Crystal record: MgSnZn2O4 (P2/m)

The starting structure is that of MgZnO2 (R-3m), with 1/2 of the Mg replaced by Sn in one ordered arrangement.

VASP relaxed the cell in r2SCAN, with PBE PAW potentials (O, Mg, Zn, Sn_d), a 520 eV cutoff, Gaussian smearing of 0.1 eV. That geometry also served for the hybrid HSE06 (VASP) and RPA@r2SCAN (VASP). A copy was also relaxed with PBEsol (GPAW).

Computing times, on virtual CPUs of a shared Intel Xeon server
Method | k-points | One run
r2SCAN (VASP) | 8×13×7 | not given
r2SCAN (GPAW) | 8×13×7 | 10 min on 8 CPUs
PBEsol (GPAW) | 8×13×7 | 4 min on 8 CPUs
mBJ (VASP) | 8×13×7 | not given
MS-B86bl (VASP) | 8×13×7 | not given
HSE06 (VASP) | 4×7×4 | not given
RPA@r2SCAN (VASP) | n/a | not given
One run is the wall time to compute the 8-atom cell from scratch, at fixed geometry with those k-points, plus any analysis of its bands, orbitals and charges, which differs between methods. The RPA's time for a cell covers about twenty starts of its program, on the primitive cell and several k-meshes, which count as one run.

A machine-learned potential finds that this structure, once disturbed, distorts and gains at least 180 meV per atom. The RPA's numerical error is about 5 meV per atom in a crystal with a clear gap and 15 in one without, or at times three times that, so it doesn't resolve smaller differences.

The crystal is monoclinic, P2/m (No. 10), with a = 5.617 Å, b = 3.051 Å, c = 6.024 Å, β = 115.4°. Its sites are O 2m (0.726, 0, 0.237), 2n (0.243, 1/2, 0.328); Mg 1f (0, 1/2, 1/2); Zn 1g (1/2, 0, 1/2), 1e (1/2, 1/2, 0); Sn 1a (0, 0, 0). Mg has 6 O at 2.04 to 2.26 Å; Sn has 6 O at 2.40 to 2.51 Å.

At 0 K, the machine-learned potential MACE-MPA-0 finds it unstable, with imaginary vibration at the zone centre (down to 152i cm⁻¹).

Property | Method and value
Band gap (eV) | r2SCAN gives 0.57, HSE06 gives 1.04, PBEsol gives 0.32
Formation energy (eV/atom) | r2SCAN gives −1.568, PBEsol gives −1.445, RPA@r2SCAN gives −1.615
Volume per atom (Å³) | r2SCAN gives 11.66, PBEsol gives 11.53
Harmonic-mean electron mass (m_e) | r2SCAN gives 0.450

In r2SCAN the gap is indirect; the valence edge is mainly O p and Sn s; the conduction edge is mainly Sn p and O p.